Relaxed structures: Zn3CdTe4

In Zn3CdTe4, a fraction x of the Te atoms was replaced by Se. Every composition used one cell of 8 atoms with 4 of these sites, and the atoms and the lattice relaxed.

Zn3CdTe3Se (R3m), relaxed in PBEsol (GPAW):
{"group": "R3m", "cell": {"a": 8.557, "c": 10.518}, "sites": [["Cd", "3a", 0, 0, 0.4901], ["Se", "3a", 0, 0, 0.2393], ["Te", "9b", 0.1728, 0.3455, 0.5873], ["Zn", "9b", 0.1725, 0.3449, 0.8362]]}

Zn3CdTe2Se2 (Cmm2), relaxed in r2SCAN (VASP):
{"group": "Cmm2", "cell": {"a": 8.49, "b": 8.539, "c": 5.98}, "sites": [["Cd", "2b", 0, 0.5, 0.0214], ["Se", "4e", 0, 0.2375, 0.2597], ["Te", "4d", 0.2412, 0, 0.7385], ["Zn", "2a", 0, 0, 0.017], ["Zn", "4c", 0.25, 0.25, 0.4826]]}

Zn3CdTe2Se2 (Cmm2), relaxed in PBEsol (GPAW):
{"group": "Cmm2", "cell": {"a": 8.412, "b": 8.454, "c": 5.938}, "sites": [["Cd", "2b", 0, 0.5, 0.0201], ["Se", "4e", 0, 0.2384, 0.2595], ["Te", "4d", 0.2412, 0, 0.739], ["Zn", "2a", 0, 0, 0.0171], ["Zn", "4c", 0.25, 0.25, 0.4829]]}
